Relaxed structures: VRu

In VRu, every V atom was replaced by Ti, Mn, Ta or W. Each began in the structure of VRu, and the atoms and the lattice relaxed within its symmetry.

TiRu (Imma), relaxed in r2SCAN (VASP):
{"group": "Imma", "cell": {"a": 3.083, "b": 4.204, "c": 9.032}, "sites": [["Ru", "4e", 0, 0.25, 0.6208], ["Ti", "4e", 0, 0.25, 0.1201]]}

TiRu (Imma), relaxed in PBEsol (Quantum ESPRESSO):
{"group": "Imma", "cell": {"a": 3.055, "b": 4.186, "c": 8.919}, "sites": [["Ru", "4e", 0, 0.25, 0.6207], ["Ti", "4e", 0, 0.25, 0.1208]]}

MnRu (Imma), spin-polarized, relaxed in r2SCAN (VASP):
{"group": "Imma", "cell": {"a": 3.03, "b": 4.199, "c": 8.646}, "sites": [["Mn", "4e", 0, 0.25, 0.8784], ["Ru", "4e", 0, 0.25, 0.3728]]}

MnRu (Imma), spin-polarized, relaxed in PBEsol (Quantum ESPRESSO):
{"group": "Imma", "cell": {"a": 2.93, "b": 4.11, "c": 8.376}, "sites": [["Mn", "4e", 0, 0.25, 0.1312], ["Ru", "4e", 0, 0.25, 0.6156]]}

TaRu (Imma), relaxed in r2SCAN (VASP):
{"group": "Imma", "cell": {"a": 3.136, "b": 4.395, "c": 9.254}, "sites": [["Ru", "4e", 0, 0.25, 0.6117], ["Ta", "4e", 0, 0.25, 0.124]]}

TaRu (Imma), relaxed in PBEsol (Quantum ESPRESSO):
{"group": "Imma", "cell": {"a": 3.118, "b": 4.372, "c": 9.148}, "sites": [["Ru", "4e", 0, 0.25, 0.6125], ["Ta", "4e", 0, 0.25, 0.1242]]}

WRu (Imma), unstable to distortion according to a learned potential, relaxed in r2SCAN (VASP):
{"group": "Imma", "cell": {"a": 3.053, "b": 4.422, "c": 8.968}, "sites": [["Ru", "4e", 0, 0.25, 0.3911], ["W", "4e", 0, 0.25, 0.8668]]}

WRu (Imma), unstable to distortion according to a learned potential, relaxed in PBEsol (Quantum ESPRESSO):
{"group": "Imma", "cell": {"a": 3.048, "b": 4.389, "c": 8.875}, "sites": [["Ru", "4e", 0, 0.25, 0.6095], ["W", "4e", 0, 0.25, 0.1327]]}

MnRu (Imma), held on the lattice of VRu, spin-polarized, relaxed in r2SCAN (VASP):
{"group": "Imma", "cell": {"a": 2.961, "b": 4.204, "c": 8.583}, "sites": [["Mn", "4e", 0, 0.25, 0.1227], ["Ru", "4e", 0, 0.25, 0.6263]]}

MnRu (Imma), held on the lattice of VRu, spin-polarized, relaxed in PBEsol (Quantum ESPRESSO):
{"group": "Imma", "cell": {"a": 2.937, "b": 4.185, "c": 8.5}, "sites": [["Mn", "4e", 0, 0.25, 0.1294], ["Ru", "4e", 0, 0.25, 0.6163]]}
